Relaxed structures: MgAl2O4

In MgAl2O4, one O atom in 24 (next to 3 Al) was replaced by C or Ge. All runs used one cell of 42 atoms, in which the atoms and the lattice relaxed.

C substituting for O (next to 3 Al) in MgAl2O4 (Cmcm), 1 in 24, spin-polarized, relaxed in HSE06:
42
Lattice="4.2029 -4.5914 0.0139 -4.2029 -4.5914 0.0139 0 0.0283 -9.3863" pbc="T T T"
O 1.401 -4.575 -9.366
Al -2.802 -5.818 -8.687
Al 0.005 -5.813 -8.687
Al 2.797 -5.813 -8.687
O 1.401 -7.052 -8.354
O -1.395 -7.051 -8.33
O -0.006 -2.46 -8.344
O -2.802 -4.999 -7.063
Mg -0.003 -8.138 -7.017
O -0.006 -5.015 -7.034
O 2.808 -5.015 -7.034
Mg 1.401 -3.578 -6.996
Mg -1.398 -3.547 -7.031
O -1.407 -7.026 -5.702
O 1.401 -7.05 -5.747
O 0.006 -2.435 -5.716
Al -2.802 -5.779 -5.434
Al 0.013 -5.802 -5.362
Al 2.789 -5.802 -5.362
O 0.004 -9.142 -4.709
O -1.405 -4.551 -4.723
O 1.401 -4.565 -4.7
Al -2.802 -3.355 -4.02
Al -0.082 -3.318 -3.975
Al 2.884 -3.318 -3.975
O 0.07 -6.691 -3.664
O -1.471 -2.1 -3.678
C 1.401 -2.094 -3.497
Mg 1.401 -5.593 -2.423
O -0.009 -4.16 -2.326
O 2.811 -4.16 -2.326
O -2.802 -4.145 -2.342
Mg -1.361 -5.585 -2.21
Mg -0.04 -0.994 -2.224
O -0.008 -6.72 -1.01
O -1.393 -2.128 -1.024
O 1.401 -2.142 -0.995
Al 0.002 -3.374 -0.665
Al 2.8 -3.374 -0.665
Al -2.802 -3.344 -0.691
O -1.4 -4.614 -0.014
O -0.001 -0.023 -0.028

C substituting for O (next to 3 Al) in MgAl2O4 (Cmcm), 1 in 24, spin-polarized, relaxed in PBEsol:
42
Lattice="4.2207 -4.609 0.0124 -4.2207 -4.609 0.0124 0 0.0252 -9.4047" pbc="T T T"
O 1.407 -4.597 -9.388
Al -2.814 -5.841 -8.702
Al 0.005 -5.838 -8.705
Al 2.809 -5.838 -8.705
O 1.407 -7.086 -8.368
O -0.004 -2.475 -8.36
O -1.403 -7.084 -8.348
O -2.814 -5.022 -7.071
Mg -0.001 -8.174 -7.033
O -0.006 -5.036 -7.049
O 2.82 -5.036 -7.049
Mg -1.405 -3.565 -7.046
Mg 1.407 -3.592 -7.01
O 1.407 -7.083 -5.761
O -1.41 -7.06 -5.721
O 0.003 -2.451 -5.733
Al -2.814 -5.809 -5.433
Al 0.013 -5.824 -5.375
Al 2.801 -5.824 -5.375
O 0.002 -9.179 -4.719
O -1.409 -4.57 -4.731
O 1.407 -4.582 -4.715
Al -2.814 -3.366 -4.029
Al -0.075 -3.328 -3.981
Al 2.888 -3.328 -3.981
O 0.07 -6.712 -3.669
O -1.477 -2.103 -3.682
C 1.407 -2.099 -3.505
Mg 1.407 -5.62 -2.413
O -2.814 -4.161 -2.35
O -0.007 -4.178 -2.331
O 2.821 -4.178 -2.331
Mg -0.039 -1.003 -2.251
Mg -1.368 -5.612 -2.238
O -0.006 -6.742 -1.018
O -1.401 -2.133 -1.03
O 1.407 -2.148 -1.004
Al -2.814 -3.362 -0.691
Al 0.001 -3.387 -0.669
Al 2.813 -3.387 -0.669
O -1.408 -4.63 -0.012
O 0.001 -0.021 -0.024

C substituting for O (next to 3 Al) in MgAl2O4 (Cmcm), 1 in 24, spin-polarized, relaxed in r2SCAN:
42
Lattice="4.2072 -4.5973 0.0133 -4.2072 -4.5973 0.0133 0 0.027 -9.3979" pbc="T T T"
O 1.402 -4.582 -9.379
Al -2.805 -5.825 -8.696
Al 0.005 -5.821 -8.697
Al 2.799 -5.821 -8.697
O 1.402 -7.062 -8.363
O -0.006 -2.464 -8.355
O -1.397 -7.061 -8.341
O -2.805 -5.006 -7.07
Mg -0.002 -8.148 -7.025
O -0.006 -5.022 -7.044
O 2.81 -5.022 -7.044
Mg -1.4 -3.55 -7.038
Mg 1.402 -3.58 -7.007
O 1.402 -7.058 -5.755
O -1.407 -7.036 -5.713
O 0.004 -2.439 -5.726
Al -2.805 -5.79 -5.438
Al 0.013 -5.808 -5.371
Al 2.792 -5.808 -5.371
O 0.003 -9.154 -4.716
O -1.406 -4.556 -4.73
O 1.402 -4.571 -4.709
Al -2.805 -3.359 -4.024
Al -0.078 -3.322 -3.979
Al 2.883 -3.322 -3.979
O 0.069 -6.7 -3.668
O -1.472 -2.102 -3.682
C 1.402 -2.097 -3.504
Mg 1.402 -5.605 -2.421
O -2.805 -4.151 -2.346
O -0.008 -4.167 -2.329
O 2.813 -4.167 -2.329
Mg -1.363 -5.596 -2.218
Mg -0.04 -0.999 -2.232
O -0.007 -6.729 -1.013
O -1.396 -2.131 -1.026
O 1.402 -2.145 -0.997
Al -2.805 -3.351 -0.692
Al 0.002 -3.38 -0.667
Al 2.803 -3.38 -0.667
O -1.402 -4.62 -0.014
O -0.001 -0.023 -0.028

Ge substituting for O (next to 3 Al) in MgAl2O4 (Cmcm), 1 in 24, relaxed in HSE06:
42
Lattice="4.252 -4.6607 -0.0236 -4.252 -4.6607 -0.0236 0 -0.048 -9.659" pbc="T T T"
O 1.417 -4.696 -9.597
Al 0.011 -5.955 -8.962
Al 2.824 -5.955 -8.962
Al -2.835 -6.016 -8.945
O 1.417 -7.2 -8.689
O -1.39 -7.213 -8.601
O -0.027 -2.552 -8.577
O -2.835 -5.12 -7.389
Mg -0.005 -8.327 -7.329
O -0.024 -5.169 -7.289
O 2.859 -5.169 -7.289
Mg -1.413 -3.666 -7.305
Mg 1.417 -3.768 -7.213
O 1.417 -7.272 -6.111
O -1.444 -7.203 -5.979
O 0.027 -2.542 -5.955
Al -2.835 -5.937 -5.818
Al 0.04 -6.031 -5.633
Al 2.795 -6.031 -5.633
O 1.417 -4.833 -4.957
O -4.205 -4.731 -4.959
O -1.464 -4.731 -4.959
Al -2.835 -3.539 -4.188
Al -0.152 -3.469 -4.202
Al 2.987 -3.469 -4.202
O 0.13 -6.941 -3.986
O -1.547 -2.281 -3.963
Ge 1.417 -2.058 -3.277
Mg 1.417 -5.698 -2.859
O 0.048 -4.224 -2.418
O 2.786 -4.224 -2.418
O -2.835 -4.002 -2.338
Mg -1.356 -5.436 -1.966
Mg -0.061 -0.775 -1.942
O -0.055 -6.787 -1.036
O -1.362 -2.126 -1.012
O 1.417 -2.225 -0.886
Al 0.01 -3.409 -0.667
Al 2.825 -3.409 -0.667
Al -2.835 -3.217 -0.736
O -1.387 -4.664 -0.043
O 4.222 -4.664 -0.043

Ge substituting for O (next to 3 Al) in MgAl2O4 (Cmcm), 1 in 24, relaxed in PBEsol:
42
Lattice="4.266 -4.6693 -0.0346 -4.266 -4.6693 -0.0346 0 -0.0707 -9.6765" pbc="T T T"
O 1.422 -4.718 -9.622
Al -2.844 -6.032 -8.976
Al 0.012 -5.988 -8.989
Al 2.832 -5.988 -8.989
O 1.422 -7.24 -8.709
O -1.396 -7.249 -8.638
O -0.026 -2.58 -8.603
O -2.844 -5.151 -7.405
Mg -0.005 -8.361 -7.338
O -0.022 -5.197 -7.316
O 2.866 -5.197 -7.316
Mg 1.422 -3.786 -7.281
Mg -1.417 -3.692 -7.304
O 1.422 -7.304 -6.124
O -1.438 -7.249 -6.021
O 0.016 -2.58 -5.987
Al -2.844 -5.992 -5.831
Al 0.037 -6.051 -5.651
Al 2.807 -6.051 -5.651
O -1.463 -4.76 -4.986
O 1.422 -4.843 -4.961
O 0.041 -0.09 -4.951
Al -2.844 -3.555 -4.212
Al -0.137 -3.492 -4.224
Al 2.981 -3.492 -4.224
O 0.122 -6.964 -4
O -1.544 -2.295 -3.965
Ge 1.422 -2.048 -3.303
Mg 1.422 -5.745 -2.837
O 0.058 -4.227 -2.432
O 2.786 -4.227 -2.432
O -2.844 -4.015 -2.354
Mg -1.36 -5.447 -1.993
Mg -0.062 -0.778 -1.959
O -0.046 -6.788 -1.061
O -1.376 -2.119 -1.026
O 1.422 -2.211 -0.899
Al 0.01 -3.407 -0.685
Al 2.834 -3.407 -0.685
Al -2.844 -3.242 -0.732
O -1.401 -4.664 -0.057
O 4.245 -4.664 -0.057

Ge substituting for O (next to 3 Al) in MgAl2O4 (Cmcm), 1 in 24, relaxed in r2SCAN:
42
Lattice="4.2559 -4.6672 -0.0251 -4.2559 -4.6672 -0.0251 0 -0.0512 -9.6639" pbc="T T T"
O 1.419 -4.704 -9.606
Al -2.837 -6.022 -8.952
Al 0.011 -5.966 -8.967
Al 2.826 -5.966 -8.967
O 1.419 -7.213 -8.694
O -1.392 -7.225 -8.61
O -0.026 -2.558 -8.585
O -2.837 -5.129 -7.393
Mg -0.005 -8.339 -7.328
O -0.023 -5.177 -7.296
O 2.861 -5.177 -7.296
Mg -1.414 -3.672 -7.303
Mg 1.419 -3.77 -7.217
O 1.419 -7.281 -6.115
O -1.445 -7.215 -5.986
O 0.026 -2.548 -5.961
Al -2.837 -5.948 -5.819
Al 0.039 -6.037 -5.636
Al 2.798 -6.037 -5.636
O 1.419 -4.841 -4.96
O -4.213 -4.735 -4.968
O -1.462 -4.735 -4.968
Al -2.837 -3.544 -4.191
Al -0.148 -3.476 -4.199
Al 2.985 -3.476 -4.199
O 0.129 -6.953 -3.987
O -1.547 -2.286 -3.962
Ge 1.419 -2.057 -3.289
Mg 1.419 -5.721 -2.845
O 0.046 -4.235 -2.42
O 2.791 -4.235 -2.42
O -2.837 -4.01 -2.341
Mg -1.362 -5.45 -1.972
Mg -0.057 -0.783 -1.946
O -0.053 -6.796 -1.043
O -1.365 -2.129 -1.018
O 1.419 -2.226 -0.895
Al 0.01 -3.416 -0.673
Al 2.828 -3.416 -0.673
Al -2.837 -3.228 -0.735
O -1.391 -4.67 -0.047
O 4.228 -4.67 -0.047
